Na2NiGe2O6 (Fdd2)

The starting structure is that of Na2ZnSi2O6 (Fdd2), with Zn replaced by Ni, and Si replaced by Ge.

Method
VASP relaxed the atoms and the lattice in PBE+U, with PBE PAW potentials (O, Na_pv, Ni_pv, Ge_d), a 520 eV cutoff, Gaussian smearing of 0.05 eV, U = 6.2 eV on Ni d and 4×4×4 k-points along the computed cell's own vectors. r2SCAN was run once at that geometry, with no U, from the same starting spins. The spins are collinear and spin–orbit coupling is left out, so no moment has an orbital part. An atom's moment is the part within a sphere round it, so the atoms' moments needn't add up to the cell's. In a test, such moments on V to Ni lay typically 0.2 to 0.4 μB from measured ordered moments. In a test, a search of spin orders like the one below ended with antiparallel spins for three in four known antiferromagnets, and with parallel ones for seven in eight ferromagnets.

Computing times, on virtual CPUs of a shared Intel Xeon server
Method | k-points | Work | Runs | Total CPU time
PBE+U (VASP) | 4×4×4 | 1 cell of 22 atoms, relaxed | 4 | 2.4 h
r2SCAN (VASP) | 4×4×4 | 1 cell of 22 atoms, fixed geometry | 1 | 72 min
A total includes any relaxation, mostly from another method's geometry, and further runs for band edges, spin states, other properties or references, whose cells and meshes can differ.

The PBE+U formation energy is against the pure elements, each relaxed by the same method but with no U on Ni. It includes the fitted corrections of Wang et al. (2021) that the Materials Project uses: −0.687 eV for each O and −2.541 eV for each Ni. In a test on known compounds, such values lay typically 0.05 eV per atom from measured enthalpies, and over 0.18 in one case of ten. It doesn't show whether the crystal is stable against other compounds.

Results
Net spin moment of the 22-atom cell: PBE+U gives 4.00 μB, r2SCAN gives 4.00 μB
Formation energy: PBE+U gives −1.966 eV/atom
Volume: PBE+U gives 14.03 Å³ per atom

In PBE+U the state given has parallel spins, and a gap at the computed k-points. Its spins started with sizes of 3 μB on Ni. The crystal was first relaxed from a start with parallel spins, and one other pattern of signs was then tried at that geometry. The first state is the one given. The other had antiparallel spins that cancel, and lay within 1 meV per atom of Ni of it, above or below. So small a difference leaves the true order open. The relaxation kept the symmetry of the atoms and their starting spins. Any distortions of under 0.02 Å were then averaged out.

Structure
The crystal is orthorhombic, Fdd2 (No. 43), with a = 7.659 Å, b = 21.689 Å, c = 7.433 Å. These and the sites are of the conventional cell, and the computed one has 22 atoms.

Element | Site | Position | Spin moment in PBE+U (μB) | Spin moment in r2SCAN (μB)
O | 16b | 0.2376, 0.0134, 0.1407 | 0.02 | 0.04
O | 16b | 0.3266, 0.1417, 0.1868 | 0.00 | 0.01
O | 16b | 0.2071, 0.1729, 0.6181 | 0.04 | 0.07
Na | 16b | 0.0045, 0.1733, 0.2150 | 0.00 | 0.00
Ni | 8a | 0, 0, 0.2302 | 1.79 | 1.67
Ge | 16b | 0.2852, 0.0809, 0.0222 | 0.01 | 0.01